Monoclinic In2GaPAs2 from first principles

The starting structure is that of InAs (F-43m), with 1/3 of the In replaced by Ga and 1/3 of the As replaced by P in one ordered arrangement.

We optimised the atoms and lattice with plane-wave PBEsol in our DFT code, keeping the symmetry. We then ran the hybrid HSE06+D4 (our DFT code) on the result. For comparison we relaxed it with the machine-learned potential SevenNet-l3i5.

Computing times, on virtual CPUs of a shared Intel Xeon (Granite Rapids) server
Method | k-points | One run
PBEsol (our DFT code) | 6×6×5 | 1.9 min on 1 CPU
r2SCAN+D4 (our DFT code) | 6×6×5 | 54 s on 1 CPU
HSE06+D4 (our DFT code) | 4×4×3 | 5.3 min on 1 CPU
SevenNet-l3i5 | n/a | under 1 s on 1 CPU
One run is the wall time to compute the 6-atom cell from scratch, at fixed geometry with those k-points, plus any analysis of its bands, orbitals and charges, which differs between methods.

The formation energy's elemental references include orthorhombic P.

{"space_group": "Cm (No. 8)", "abc_angstrom": [13.741, 4.151, 5.879], "angles": [90, 115.2, 90], "sites": [["P", "2a", 0.3409, 0, 0.3292], ["Ga", "2a", 0.4955, 0, 0.2517], ["As", "2a", 0.9991, 0, 0.0239], ["As", "2a", 0.6597, 0, 0.6459], ["In", "2a", 0.8364, 0, 0.576], ["In", "2a", 0.1684, 0, 0.9233]]}

Ga has 3 As at 2.45 to 2.48 and 1 P at 2.36 Å.

At 0 K, PBEsol finds no imaginary vibration at the zone centre.

Method | Band gap (eV) | Formation energy (eV/atom) | Volume per atom (Å³) | Bulk modulus (GPa)
PBEsol | 0.11 | −0.237 | 25.28 | 63
HSE06+D4 | 0.99 | n/a | n/a | n/a
SevenNet-l3i5 | n/a | −0.287 | 26.55 | 55

The PBEsol gap is so narrow that the bands may be crossed or inverted. G0W0@LDA in the program ABINIT has no result, as it failed a test of convergence. The tight-binding model GFN1-xTB has no result, as it failed a test of convergence.